Relaxed structures: C6H4ClNO2

In C6H4ClNO2 at 1.5 GPa, every Cl atom was replaced by F, Br or I. Each began in the structure of C6H4ClNO2, and the atoms and the lattice relaxed at 1.5 GPa within its symmetry.

C6H4ClNO2 (P-1), at 1.5 GPa, relaxed in r2SCAN+D3(BJ)-ATM (our DFT code):
{"group": "P-1", "cell": {"a": 3.573, "b": 5.603, "c": 14.26, "alpha": 87.8, "beta": 87.79, "gamma": 78.14}, "sites": [["C", "2i", 0.2015, 0.6597, 0.656], ["C", "2i", 0.2126, 0.7925, 0.735], ["C", "2i", 0.3907, 0.4169, 0.6593], ["C", "2i", 0.4048, 0.5648, 0.1934], ["C", "2i", 0.4147, 0.6794, 0.8118], ["C", "2i", 0.4415, 0.8182, 0.8958], ["Cl", "2i", 0.3773, 0.239, 0.5629], ["H", "2i", 0.05, 0.7388, 0.5946], ["H", "2i", 0.0626, 0.9809, 0.7374], ["H", "2i", 0.242, 0.6593, 0.1359], ["H", "2i", 0.3025, 0.1862, 0.9888], ["N", "2i", 0.4181, 0.6953, 0.2689], ["O", "2i", 0.2531, 0.027, 0.9055], ["O", "2i", 0.3181, 0.2967, 0.0427]]}

C6H4FNO2 (P-1), at 1.5 GPa, relaxed in HSE06+D3 (VASP):
{"group": "P-1", "cell": {"a": 3.588, "b": 5.484, "c": 13.628, "alpha": 91.71, "beta": 90.02, "gamma": 101.17}, "sites": [["C", "2i", 0.2098, 0.3769, 0.3683], ["C", "2i", 0.2209, 0.2349, 0.2837], ["C", "2i", 0.3951, 0.4116, 0.7891], ["C", "2i", 0.3996, 0.6213, 0.3657], ["C", "2i", 0.4226, 0.3414, 0.2033], ["C", "2i", 0.4473, 0.1929, 0.1129], ["F", "2i", 0.3906, 0.7705, 0.4454], ["H", "2i", 0.0583, 0.3031, 0.4326], ["H", "2i", 0.0697, 0.0442, 0.2799], ["H", "2i", 0.231, 0.3221, 0.849], ["H", "2i", 0.3025, 0.8098, 0.0113], ["N", "2i", 0.4084, 0.2725, 0.708], ["O", "2i", 0.2616, 0.9795, 0.1015], ["O", "2i", 0.318, 0.6961, 0.9521]]}

C6H4FNO2 (P-1), at 1.5 GPa, relaxed in rVV10 (our DFT code):
{"group": "P-1", "cell": {"a": 3.526, "b": 5.401, "c": 13.828, "alpha": 88.61, "beta": 89.61, "gamma": 80.73}, "sites": [["C", "2i", 0.2116, 0.6264, 0.3702], ["C", "2i", 0.2226, 0.7672, 0.2852], ["C", "2i", 0.3925, 0.5917, 0.7869], ["C", "2i", 0.4012, 0.3798, 0.3682], ["C", "2i", 0.4249, 0.6576, 0.205], ["C", "2i", 0.4492, 0.8057, 0.1147], ["F", "2i", 0.3917, 0.2296, 0.4489], ["H", "2i", 0.0605, 0.7027, 0.4343], ["H", "2i", 0.0708, 0.959, 0.281], ["H", "2i", 0.2277, 0.6838, 0.8463], ["H", "2i", 0.3036, 0.1931, 0.0103], ["N", "2i", 0.406, 0.7305, 0.7052], ["O", "2i", 0.2636, 0.0214, 0.1032], ["O", "2i", 0.3143, 0.3088, 0.951]]}

C6H4FNO2 (P-1), at 1.5 GPa, relaxed in r2SCAN+D3(BJ) (our DFT code):
{"group": "P-1", "cell": {"a": 3.5, "b": 5.535, "c": 13.523, "alpha": 92.15, "beta": 91.95, "gamma": 101.13}, "sites": [["C", "2i", 0.2123, 0.3845, 0.3688], ["C", "2i", 0.2262, 0.2407, 0.2839], ["C", "2i", 0.3924, 0.6296, 0.366], ["C", "2i", 0.4023, 0.4056, 0.789], ["C", "2i", 0.4225, 0.3465, 0.2033], ["C", "2i", 0.4472, 0.1958, 0.1129], ["F", "2i", 0.3762, 0.7804, 0.4451], ["H", "2i", 0.0641, 0.3119, 0.4331], ["H", "2i", 0.0822, 0.0494, 0.2798], ["H", "2i", 0.2417, 0.317, 0.8489], ["H", "2i", 0.3065, 0.812, 0.0108], ["N", "2i", 0.4196, 0.2644, 0.7079], ["O", "2i", 0.2617, 0.9823, 0.1013], ["O", "2i", 0.3192, 0.6944, 0.9521]]}

C6H4FNO2 (P-1), at 1.5 GPa, relaxed in r2SCAN+D3(BJ)-ATM (our DFT code):
{"group": "P-1", "cell": {"a": 3.515, "b": 5.505, "c": 13.611, "alpha": 91.96, "beta": 91.44, "gamma": 100.59}, "sites": [["C", "2i", 0.2126, 0.3805, 0.368], ["C", "2i", 0.2258, 0.2379, 0.2832], ["C", "2i", 0.3957, 0.6253, 0.3658], ["C", "2i", 0.3983, 0.4082, 0.7886], ["C", "2i", 0.4243, 0.3444, 0.2033], ["C", "2i", 0.449, 0.1947, 0.113], ["F", "2i", 0.3812, 0.7749, 0.445], ["H", "2i", 0.0632, 0.3074, 0.432], ["H", "2i", 0.0797, 0.0471, 0.2788], ["H", "2i", 0.2363, 0.3191, 0.8481], ["H", "2i", 0.306, 0.8119, 0.0105], ["N", "2i", 0.4147, 0.2681, 0.7075], ["O", "2i", 0.2641, 0.9815, 0.1014], ["O", "2i", 0.3178, 0.6951, 0.9518]]}

C6H4BrNO2 (P-1), at 1.5 GPa, relaxed in HSE06+D3 (VASP):
{"group": "P-1", "cell": {"a": 3.719, "b": 5.71, "c": 14.424, "alpha": 87.21, "beta": 87.78, "gamma": 76.1}, "sites": [["Br", "2i", 0.3812, 0.232, 0.5661], ["C", "2i", 0.1915, 0.6608, 0.6658], ["C", "2i", 0.2007, 0.7927, 0.7429], ["C", "2i", 0.3899, 0.4218, 0.6689], ["C", "2i", 0.4039, 0.5593, 0.187], ["C", "2i", 0.409, 0.6816, 0.8179], ["C", "2i", 0.4376, 0.8199, 0.8995], ["H", "2i", 0.034, 0.7392, 0.6059], ["H", "2i", 0.0447, 0.979, 0.7449], ["H", "2i", 0.2372, 0.6525, 0.1306], ["H", "2i", 0.2999, 0.1852, 0.9881], ["N", "2i", 0.4146, 0.6877, 0.2607], ["O", "2i", 0.2493, 0.0276, 0.9084], ["O", "2i", 0.3208, 0.2933, 0.0405]]}

C6H4BrNO2 (P-1), at 1.5 GPa, relaxed in rVV10 (our DFT code):
{"group": "P-1", "cell": {"a": 3.666, "b": 5.714, "c": 14.339, "alpha": 85.92, "beta": 86.74, "gamma": 76.43}, "sites": [["Br", "2i", 0.3673, 0.2313, 0.5631], ["C", "2i", 0.185, 0.6635, 0.6635], ["C", "2i", 0.1962, 0.7942, 0.741], ["C", "2i", 0.381, 0.4223, 0.6677], ["C", "2i", 0.4048, 0.68, 0.8173], ["C", "2i", 0.41, 0.5633, 0.1866], ["C", "2i", 0.4344, 0.8179, 0.8989], ["H", "2i", 0.0283, 0.7447, 0.6026], ["H", "2i", 0.0413, 0.982, 0.7424], ["H", "2i", 0.243, 0.6593, 0.1295], ["H", "2i", 0.2983, 0.187, 0.9885], ["N", "2i", 0.4231, 0.6912, 0.2609], ["O", "2i", 0.2424, 0.0268, 0.9076], ["O", "2i", 0.3165, 0.2978, 0.0403]]}

C6H4BrNO2 (P-1), at 1.5 GPa, relaxed in r2SCAN+D3(BJ) (our DFT code):
{"group": "P-1", "cell": {"a": 3.653, "b": 5.71, "c": 14.263, "alpha": 86.25, "beta": 86.76, "gamma": 76.67}, "sites": [["Br", "2i", 0.3687, 0.2327, 0.5652], ["C", "2i", 0.1896, 0.6624, 0.6645], ["C", "2i", 0.2013, 0.7932, 0.742], ["C", "2i", 0.3839, 0.4228, 0.6688], ["C", "2i", 0.4078, 0.5609, 0.1859], ["C", "2i", 0.4083, 0.6805, 0.8181], ["C", "2i", 0.4375, 0.8185, 0.8998], ["H", "2i", 0.0345, 0.7417, 0.6036], ["H", "2i", 0.049, 0.9799, 0.7436], ["H", "2i", 0.2419, 0.6551, 0.1289], ["H", "2i", 0.3002, 0.1833, 0.9879], ["N", "2i", 0.4216, 0.6889, 0.26], ["O", "2i", 0.2469, 0.0252, 0.9082], ["O", "2i", 0.318, 0.2943, 0.0396]]}

C6H4BrNO2 (P-1), at 1.5 GPa, relaxed in r2SCAN+D3(BJ)-ATM (our DFT code):
{"group": "P-1", "cell": {"a": 3.667, "b": 5.722, "c": 14.283, "alpha": 86.34, "beta": 86.86, "gamma": 76.6}, "sites": [["Br", "2i", 0.3701, 0.2328, 0.5655], ["C", "2i", 0.1911, 0.6619, 0.6647], ["C", "2i", 0.2027, 0.7927, 0.742], ["C", "2i", 0.3856, 0.4227, 0.669], ["C", "2i", 0.4058, 0.5603, 0.1861], ["C", "2i", 0.4099, 0.6806, 0.818], ["C", "2i", 0.4387, 0.8186, 0.8996], ["H", "2i", 0.0358, 0.7407, 0.604], ["H", "2i", 0.0504, 0.979, 0.7437], ["H", "2i", 0.2397, 0.654, 0.1291], ["H", "2i", 0.3004, 0.1832, 0.9881], ["N", "2i", 0.4195, 0.6884, 0.26], ["O", "2i", 0.2483, 0.0249, 0.9081], ["O", "2i", 0.3175, 0.2939, 0.0397]]}

C6H4INO2 (P-1), at 1.5 GPa, relaxed in HSE06+D3 (VASP):
{"group": "P-1", "cell": {"a": 3.964, "b": 5.997, "c": 14.15, "alpha": 84.37, "beta": 84.96, "gamma": 72.19}, "sites": [["C", "2i", 0.1764, 0.6605, 0.6801], ["C", "2i", 0.1858, 0.7903, 0.7547], ["C", "2i", 0.3866, 0.549, 0.1775], ["C", "2i", 0.3914, 0.4292, 0.6828], ["C", "2i", 0.4103, 0.6843, 0.8271], ["C", "2i", 0.4389, 0.8215, 0.9051], ["H", "2i", 0.0059, 0.7357, 0.6223], ["H", "2i", 0.0197, 0.9713, 0.7568], ["H", "2i", 0.2071, 0.6374, 0.1231], ["H", "2i", 0.3007, 0.1818, 0.9864], ["I", "2i", 0.3775, 0.2265, 0.5724], ["N", "2i", 0.397, 0.675, 0.2488], ["O", "2i", 0.251, 0.0261, 0.9115], ["O", "2i", 0.32, 0.289, 0.0355]]}

C6H4INO2 (P-1), at 1.5 GPa, relaxed in rVV10 (our DFT code):
{"group": "P-1", "cell": {"a": 3.916, "b": 6.068, "c": 14.002, "alpha": 82.92, "beta": 83.55, "gamma": 71.85}, "sites": [["C", "2i", 0.1697, 0.6639, 0.678], ["C", "2i", 0.178, 0.7929, 0.7529], ["C", "2i", 0.3869, 0.4321, 0.6824], ["C", "2i", 0.3894, 0.5486, 0.1763], ["C", "2i", 0.4048, 0.6855, 0.8269], ["C", "2i", 0.4336, 0.822, 0.9045], ["H", "2i", 0.0018, 0.2595, 0.381], ["H", "2i", 0.0095, 0.9742, 0.7542], ["H", "2i", 0.2082, 0.6384, 0.1209], ["H", "2i", 0.3028, 0.1829, 0.9859], ["I", "2i", 0.3717, 0.2264, 0.5709], ["N", "2i", 0.3995, 0.6741, 0.248], ["O", "2i", 0.2445, 0.028, 0.9098], ["O", "2i", 0.3203, 0.2918, 0.0343]]}

C6H4INO2 (P-1), at 1.5 GPa, relaxed in r2SCAN+D3(BJ) (our DFT code):
{"group": "P-1", "cell": {"a": 3.925, "b": 6.062, "c": 13.864, "alpha": 82.83, "beta": 84.19, "gamma": 72.25}, "sites": [["C", "2i", 0.1757, 0.6583, 0.6789], ["C", "2i", 0.1831, 0.7875, 0.7538], ["C", "2i", 0.3784, 0.5466, 0.1752], ["C", "2i", 0.3963, 0.4299, 0.6837], ["C", "2i", 0.4121, 0.6838, 0.8279], ["C", "2i", 0.4391, 0.8211, 0.9055], ["H", "2i", 0.0031, 0.7313, 0.6197], ["H", "2i", 0.0138, 0.9662, 0.7551], ["H", "2i", 0.1949, 0.6328, 0.1197], ["H", "2i", 0.3015, 0.1777, 0.9851], ["I", "2i", 0.3813, 0.2248, 0.5734], ["N", "2i", 0.3877, 0.6726, 0.2465], ["O", "2i", 0.2483, 0.0234, 0.9101], ["O", "2i", 0.3166, 0.2873, 0.0332]]}

C6H4INO2 (P-1), at 1.5 GPa, relaxed in r2SCAN+D3(BJ)-ATM (our DFT code):
{"group": "P-1", "cell": {"a": 3.942, "b": 6.07, "c": 13.879, "alpha": 82.89, "beta": 84.31, "gamma": 72.27}, "sites": [["C", "2i", 0.1764, 0.6576, 0.6792], ["C", "2i", 0.184, 0.7869, 0.7539], ["C", "2i", 0.3779, 0.5462, 0.1753], ["C", "2i", 0.3966, 0.4297, 0.684], ["C", "2i", 0.4129, 0.6838, 0.8278], ["C", "2i", 0.44, 0.8211, 0.9054], ["H", "2i", 0.0039, 0.7301, 0.62], ["H", "2i", 0.015, 0.9653, 0.7551], ["H", "2i", 0.1948, 0.6318, 0.1198], ["H", "2i", 0.3008, 0.1772, 0.9854], ["I", "2i", 0.3816, 0.2247, 0.5736], ["N", "2i", 0.3874, 0.6723, 0.2464], ["O", "2i", 0.2488, 0.0227, 0.9102], ["O", "2i", 0.3154, 0.2867, 0.0336]]}
